Monoclinic ZnCdHg6Te8 from first principles

This crystal was derived from CdHg3Te4 (Pmn21) by replacing 50% of the Cd by Zn in an ordered pattern.

r2SCAN: meta-GGA DFT (VASP), gave the structure
HSE06: hybrid DFT (VASP), at the r2SCAN geometry
PBEsol: plane-wave DFT (VASP), relaxed for itself

Computing times, on virtual CPUs of a shared Intel Xeon server
Method | k-points | One run
r2SCAN (VASP) | 3×4×4 | not given
r2SCAN (GPAW) | 3×4×4 | 26 min on 8 CPUs
PBEsol (VASP) | 3×4×4 | not given
HSE06 (VASP) | 2×2×2 | not given
SCAN0 (VASP) | 2×2×2 | not given
One run is the wall time to compute the 16-atom cell from scratch, at fixed geometry with those k-points, plus any analysis of its bands, orbitals and charges, which differs between methods.

Spin-orbit coupling is left out of the properties listed below, though the crystal holds Hg and Te.

The crystal is monoclinic (Pm). Its primitive cell in fractional coordinates:
a, b, c = 9.201, 7.96, 7.56 Å; α, β, γ = 90.01°, 90°, 90°
Zn 0 0.1669 0.4989
Cd 0.5 0.8346 0.9998
Te 0 0.8529 0.3777
Te 0.5 0.1698 0.8776
Te 0 0.1681 0.8519
Te 0.5 0.8272 0.3752
Te 0.2375 0.3246 0.3808
Te 0.2487 0.6667 0.8771
Te 0.7625 0.3246 0.3808
Te 0.7513 0.6667 0.8771
Hg 0 0.841 0.0008
Hg 0.5 0.1646 0.5003
Hg 0.2437 0.6649 0.5004
Hg 0.2445 0.3312 0.0046
Hg 0.7563 0.6649 0.5004
Hg 0.7555 0.3312 0.0046

Zn has 4 Te at 2.66 to 2.67 Å; Cd has 4 Te at 2.82 to 2.84 Å; Hg has 4 Te at 2.84 to 2.88 Å.

Band gap (eV): r2SCAN gives 0.00, HSE06 gives 0.36, PBEsol gives 0.00
Formation energy (eV/atom): r2SCAN gives −0.275, PBEsol gives −0.194
Volume per atom (Å³): r2SCAN gives 34.61, PBEsol gives 33.66

It has no band gap in r2SCAN. SCAN0 typically makes a semiconductor's gap 0.7 eV too wide. The hybrid SCAN0 in the program VASP disagrees on the band gap, giving 0.90 eV.

At 0 K, the machine-learned potential PET-MAD-S 1.6 finds no imaginary vibration in a supercell of 64 atoms.